Mg3SmMnCu (Cmmm)

The starting structure is that of Mg4TbCu (Cmmm), with Tb replaced by Sm, and the Mg on one of its sites replaced by Mn.

Method
VASP relaxed the atoms and the lattice in PBE, with PBE PAW potentials (Mg, Mn_pv, Cu, Sm_3), a 520 eV cutoff, Gaussian smearing of 0.1 eV and 3×3×7 k-points along the computed cell's own vectors. The spins are collinear and spin–orbit coupling is left out, so no moment has an orbital part. An atom's moment is the part within a sphere round it, so the atoms' moments needn't add up to the cell's. In a test, such moments on V to Ni lay typically 0.2 to 0.4 μB from measured ordered moments. In a test, a search of spin orders like the one below ended with antiparallel spins for three in four known antiferromagnets, and with parallel ones for seven in eight ferromagnets.

Computing times, on virtual CPUs of a shared server
Method | k-points | Work | Runs | Total CPU time
PBE (VASP) | 3×3×7 | 1 cell of 24 atoms, relaxed | 10 | 8.7 h
A total includes any relaxation, mostly from another method's geometry, and further runs for band edges, spin states, other properties or references, whose cells and meshes can differ.

The 4f electrons of Sm are frozen in the core, as in Sm³⁺, so no computed moment includes theirs. By Hund's rules the free ion has 0.71 μB, from spin and orbit together, and a crystal's field can lower that. The PBE formation energy is against the pure elements, each relaxed by the same method, and has no fitted corrections. In a test on known compounds, such values lay typically 0.05 eV per atom from measured enthalpies, and over 0.18 in one case of ten.

Results
Net spin moment of the 24-atom cell, without the 4f electrons of Sm: PBE gives 0.00 μB
Formation energy: PBE gives 0.035 eV/atom
Volume: PBE gives 21.25 Å³ per atom

In PBE the state given has antiparallel spins that cancel, and no gap or one of under 0.1 eV. Its spins started with sizes of 4 μB on Mn. The crystal was first relaxed from a start with parallel spins, and two other patterns of signs were then tried at that geometry. The lower lay 4 meV per atom of Mn below the first state, so it was relaxed in its turn and is the one given. The first had parallel spins, with a net moment of 14.73 μB for this cell. So small a difference leaves the true order open. The relaxation kept the symmetry of the atoms and their starting spins. Any distortions of under 0.02 Å were then averaged out.

As the formation energy is positive, the crystal is unstable against its elements in this method.

Structure
The crystal is orthorhombic (Cmmm). Its 24-atom cell in POSCAR format:
Mg3SmMnCu
1.0
6.4995 -10.0753 0
6.4995 10.0753 0
0 0 3.8935
Mg Mn Cu Sm
12 4 4 4
Direct
0.3747 0.8633 0.5
0.1367 0.6253 0.5
0.1584 0.8416 0
0.8416 0.1584 0
0.8633 0.3747 0.5
0.934 0.602 0
0.6253 0.1367 0.5
0.5 0.5 0.5
0.602 0.934 0
0.398 0.066 0
0.066 0.398 0
0 0 0
0.9598 0.8055 0.5
0.1945 0.0402 0.5
0.8055 0.9598 0.5
0.0402 0.1945 0.5
0.437 0.2255 0.5
0.2255 0.437 0.5
0.563 0.7745 0.5
0.7745 0.563 0.5
0.2721 0.2721 0
0.7279 0.7279 0
0.3687 0.6313 0
0.6313 0.3687 0

Spin moments in μB, without the 4f electrons of Sm, in the same order of atoms:
PBE: 0.00 0.00 0.00 0.00 0.00 −0.01 0.00 0.00 −0.01 0.01 0.01 0.00 3.71 −3.71 3.71 −3.71 −0.01 −0.01 0.01 0.01 0.13 −0.13 0.00 0.00